Computed properties of W2CoAg4Cu (P4/mmm)

W2CoAg4Cu was modelled from W2CoPt4Cu (P4/mmm; itself made from FePt2Ni by substitution) by replacing Pt by Ag.

Method
r2SCAN: meta-GGA DFT (VASP), gave the structure
PBEsol: plane-wave DFT (VASP), relaxed for itself
SevenNet-0: machine-learned potential, relaxed for itself

Computing times, on virtual CPUs of a shared Intel Xeon server
Method | k-points | One run
r2SCAN (VASP) | 10×10×5 | not given
r2SCAN (GPAW) | 10×10×5 | 5 min on 8 CPUs
PBEsol (VASP) | 10×10×5 | not given
TM (VASP) | 10×10×5 | not given
SevenNet-0 | n/a | under 1 s on 1 CPU
PBEsol+DMFT (w2dynamics) | 12×12×4 | not given
One run is the wall time to compute the 8-atom cell from scratch, at fixed geometry with those k-points, plus any analysis of its bands, orbitals and charges, which differs between methods. DMFT's k-points and times are for primitive cells, which can have fewer atoms, and one run covers its bands and all the iterations of its loop.

A machine-learned potential finds that this structure, once disturbed, distorts and gains at least 281 meV per atom. The properties listed below are for a state with no moment on Co. The density of states is a broadened average over interpolated bands, and can be 20% or more from the value at the Fermi level itself.

Structure
The crystal is tetragonal (P4/mmm). Its primitive cell in JSON:
{"lattice_angstrom": [[3.6623, 0.0, 0.0], [0.0, 3.6623, 0.0], [0.0, 0.0, 9.1827]], "species": ["Co", "Cu", "W", "W", "Ag", "Ag", "Ag", "Ag"], "fractional": [[0.5, 0.5, 0.0], [0.5, 0.5, 0.5], [0.0, 0.0, 0.0], [0.0, 0.0, 0.5], [0.5, 0.0, 0.2477], [0.0, 0.5, 0.2477], [0.5, 0.0, 0.7523], [0.0, 0.5, 0.7523]]}

Properties
Method | Formation energy (eV/atom) | Volume per atom (Å³) | Bulk modulus (GPa) | Density of states at E_F (states/eV per atom)
r2SCAN | 0.929 | 15.40 | n/a | 0.98
PBEsol | 0.816 | 15.01 | n/a | 1.16
SevenNet-0 | 0.594 | 15.65 | 141 | n/a

It has no band gap in r2SCAN, and the states at the Fermi level are mainly W d and Co d. The force field EAM has no result, as it relaxes the crystal to another structure. Dynamical mean-field theory (PBEsol+DMFT in w2dynamics; U = 7.3 eV and J = 0.88 eV on Co d; U = 9.4 eV and J = 0.98 eV on Cu d) describes the paramagnet at 600 K. Such results depend on U and J. The paramagnet is a Fermi liquid. It has a mass enhancement of 1.2 and no large unscreened d moment.

Stability
At 0 K, SevenNet-0 finds it unstable, with imaginary vibration at the zone centre (down to 72i cm⁻¹). In r2SCAN it is unstable against its elements.